Relaxed structures: BiSbOS2

In BiSbOS2, every Sb atom was replaced by P, As or In. Each began in the structure of BiSbOS2, and the atoms and the lattice relaxed within its symmetry.

BiSbOS2 (P4/nmm), relaxed in r2SCAN+D3(BJ) (VASP):
{"group": "P4/nmm", "origin": 2, "cell": {"a": 3.893, "c": 13.642}, "sites": [["Bi", "2c", 0.25, 0.25, 0.9065], ["O", "2a", 0.25, 0.75, 0], ["S", "2c", 0.25, 0.25, 0.1926], ["S", "2c", 0.25, 0.25, 0.6156], ["Sb", "2c", 0.25, 0.25, 0.3686]]}

BiSbOS2 (P4/nmm), relaxed in rev-vdW-DF2 (VASP):
{"group": "P4/nmm", "origin": 2, "cell": {"a": 3.921, "c": 13.641}, "sites": [["Bi", "2c", 0.25, 0.25, 0.9057], ["O", "2a", 0.25, 0.75, 0], ["S", "2c", 0.25, 0.25, 0.1928], ["S", "2c", 0.25, 0.25, 0.6123], ["Sb", "2c", 0.25, 0.25, 0.371]]}

BiSbOS2 (P4/nmm), relaxed in BEEF-vdW (VASP):
{"group": "P4/nmm", "origin": 2, "cell": {"a": 3.957, "c": 13.969}, "sites": [["Bi", "2c", 0.25, 0.25, 0.9074], ["O", "2a", 0.25, 0.75, 0], ["S", "2c", 0.25, 0.25, 0.1931], ["S", "2c", 0.25, 0.25, 0.6138], ["Sb", "2c", 0.25, 0.25, 0.3669]]}

BiSbOS2 (P4/nmm), relaxed in r2SCAN+rVV10 (VASP):
{"group": "P4/nmm", "origin": 2, "cell": {"a": 3.897, "c": 13.651}, "sites": [["Bi", "2c", 0.25, 0.25, 0.9069], ["O", "2a", 0.25, 0.75, 0], ["S", "2c", 0.25, 0.25, 0.1919], ["S", "2c", 0.25, 0.25, 0.616], ["Sb", "2c", 0.25, 0.25, 0.368]]}

BiSbOS2 (P4/nmm), relaxed in LDA (SIESTA):
{"group": "P4/nmm", "origin": 2, "cell": {"a": 3.9, "c": 13.349}, "sites": [["Bi", "2c", 0.25, 0.25, 0.9033], ["O", "2a", 0.25, 0.75, 0], ["S", "2c", 0.25, 0.25, 0.1913], ["S", "2c", 0.25, 0.25, 0.6104], ["Sb", "2c", 0.25, 0.25, 0.3741]]}

BiPOS2 (P4/nmm), unstable to distortion according to a learned potential, relaxed in rev-vdW-DF2 (VASP):
{"group": "P4/nmm", "origin": 2, "cell": {"a": 3.755, "c": 12.928}, "sites": [["Bi", "2c", 0.25, 0.25, 0.8961], ["O", "2a", 0.25, 0.75, 0], ["P", "2c", 0.25, 0.25, 0.3736], ["S", "2c", 0.25, 0.25, 0.2116], ["S", "2c", 0.25, 0.25, 0.6108]]}

BiPOS2 (P4/nmm), unstable to distortion according to a learned potential, relaxed in BEEF-vdW (VASP):
{"group": "P4/nmm", "origin": 2, "cell": {"a": 3.794, "c": 13.261}, "sites": [["Bi", "2c", 0.25, 0.25, 0.8983], ["O", "2a", 0.25, 0.75, 0], ["P", "2c", 0.25, 0.25, 0.3663], ["S", "2c", 0.25, 0.25, 0.2098], ["S", "2c", 0.25, 0.25, 0.6147]]}

BiPOS2 (P4/nmm), unstable to distortion according to a learned potential, relaxed in LDA (SIESTA):
{"group": "P4/nmm", "origin": 2, "cell": {"a": 3.719, "c": 12.651}, "sites": [["Bi", "2c", 0.25, 0.25, 0.893], ["O", "2a", 0.25, 0.75, 0], ["P", "2c", 0.25, 0.25, 0.381], ["S", "2c", 0.25, 0.25, 0.2138], ["S", "2c", 0.25, 0.25, 0.6076]]}

BiAsOS2 (P4/nmm), unstable to distortion according to a learned potential, relaxed in r2SCAN+D3(BJ) (VASP):
{"group": "P4/nmm", "origin": 2, "cell": {"a": 3.779, "c": 13.207}, "sites": [["As", "2c", 0.25, 0.25, 0.3709], ["Bi", "2c", 0.25, 0.25, 0.9003], ["O", "2a", 0.25, 0.75, 0], ["S", "2c", 0.25, 0.25, 0.204], ["S", "2c", 0.25, 0.25, 0.6114]]}

BiAsOS2 (P4/nmm), unstable to distortion according to a learned potential, relaxed in rev-vdW-DF2 (VASP):
{"group": "P4/nmm", "origin": 2, "cell": {"a": 3.81, "c": 13.186}, "sites": [["As", "2c", 0.25, 0.25, 0.3746], ["Bi", "2c", 0.25, 0.25, 0.8995], ["O", "2a", 0.25, 0.75, 0], ["S", "2c", 0.25, 0.25, 0.2044], ["S", "2c", 0.25, 0.25, 0.6093]]}

BiAsOS2 (P4/nmm), unstable to distortion according to a learned potential, relaxed in BEEF-vdW (VASP):
{"group": "P4/nmm", "origin": 2, "cell": {"a": 3.849, "c": 13.514}, "sites": [["As", "2c", 0.25, 0.25, 0.3691], ["Bi", "2c", 0.25, 0.25, 0.9016], ["O", "2a", 0.25, 0.75, 0], ["S", "2c", 0.25, 0.25, 0.2037], ["S", "2c", 0.25, 0.25, 0.6107]]}

BiAsOS2 (P4/nmm), unstable to distortion according to a learned potential, relaxed in LDA (SIESTA):
{"group": "P4/nmm", "origin": 2, "cell": {"a": 3.787, "c": 12.916}, "sites": [["As", "2c", 0.25, 0.25, 0.3787], ["Bi", "2c", 0.25, 0.25, 0.8969], ["O", "2a", 0.25, 0.75, 0], ["S", "2c", 0.25, 0.25, 0.2037], ["S", "2c", 0.25, 0.25, 0.609]]}

BiInOS2 (P4/nmm), relaxed in rev-vdW-DF2 (VASP):
{"group": "P4/nmm", "origin": 2, "cell": {"a": 3.946, "c": 12.853}, "sites": [["Bi", "2c", 0.25, 0.25, 0.9008], ["In", "2c", 0.25, 0.25, 0.3896], ["O", "2a", 0.25, 0.75, 0], ["S", "2c", 0.25, 0.25, 0.2033], ["S", "2c", 0.25, 0.25, 0.5869]]}

BiInOS2 (P4/nmm), relaxed in BEEF-vdW (VASP):
{"group": "P4/nmm", "origin": 2, "cell": {"a": 3.995, "c": 13.034}, "sites": [["Bi", "2c", 0.25, 0.25, 0.902], ["In", "2c", 0.25, 0.25, 0.3901], ["O", "2a", 0.25, 0.75, 0], ["S", "2c", 0.25, 0.25, 0.2055], ["S", "2c", 0.25, 0.25, 0.5852]]}

BiInOS2 (P4/nmm), relaxed in r2SCAN+rVV10 (VASP):
{"group": "P4/nmm", "origin": 2, "cell": {"a": 3.917, "c": 12.815}, "sites": [["Bi", "2c", 0.25, 0.25, 0.9017], ["In", "2c", 0.25, 0.25, 0.3892], ["O", "2a", 0.25, 0.75, 0], ["S", "2c", 0.25, 0.25, 0.204], ["S", "2c", 0.25, 0.25, 0.5862]]}

BiInOS2 (P4/nmm), relaxed in LDA (SIESTA):
{"group": "P4/nmm", "origin": 2, "cell": {"a": 3.911, "c": 12.653}, "sites": [["Bi", "2c", 0.25, 0.25, 0.8986], ["In", "2c", 0.25, 0.25, 0.3891], ["O", "2a", 0.25, 0.75, 0], ["S", "2c", 0.25, 0.25, 0.2011], ["S", "2c", 0.25, 0.25, 0.5881]]}

BiAsOS2 (P4/nmm), held on the lattice of BiSbOS2, relaxed in r2SCAN+D3(BJ) (VASP):
{"group": "P4/nmm", "origin": 2, "cell": {"a": 3.893, "c": 13.641}, "sites": [["As", "2c", 0.25, 0.25, 0.3576], ["Bi", "2c", 0.25, 0.25, 0.9053], ["O", "2a", 0.25, 0.75, 0], ["S", "2c", 0.25, 0.25, 0.1963], ["S", "2c", 0.25, 0.25, 0.622]]}

BiAsOS2 (P4/nmm), held on the lattice of BiSbOS2, relaxed in rev-vdW-DF2 (VASP):
{"group": "P4/nmm", "origin": 2, "cell": {"a": 3.921, "c": 13.641}, "sites": [["As", "2c", 0.25, 0.25, 0.3628], ["Bi", "2c", 0.25, 0.25, 0.9043], ["O", "2a", 0.25, 0.75, 0], ["S", "2c", 0.25, 0.25, 0.1983], ["S", "2c", 0.25, 0.25, 0.6169]]}

BiAsOS2 (P4/nmm), held on the lattice of BiSbOS2, relaxed in BEEF-vdW (VASP):
{"group": "P4/nmm", "origin": 2, "cell": {"a": 3.957, "c": 13.969}, "sites": [["As", "2c", 0.25, 0.25, 0.3541], ["Bi", "2c", 0.25, 0.25, 0.9064], ["O", "2a", 0.25, 0.75, 0], ["S", "2c", 0.25, 0.25, 0.1948], ["S", "2c", 0.25, 0.25, 0.6242]]}

BiAsOS2 (P4/nmm), held on the lattice of BiSbOS2, relaxed in LDA (SIESTA):
{"group": "P4/nmm", "origin": 2, "cell": {"a": 3.899, "c": 13.349}, "sites": [["As", "2c", 0.25, 0.25, 0.3698], ["Bi", "2c", 0.25, 0.25, 0.9017], ["O", "2a", 0.25, 0.75, 0], ["S", "2c", 0.25, 0.25, 0.1997], ["S", "2c", 0.25, 0.25, 0.611]]}
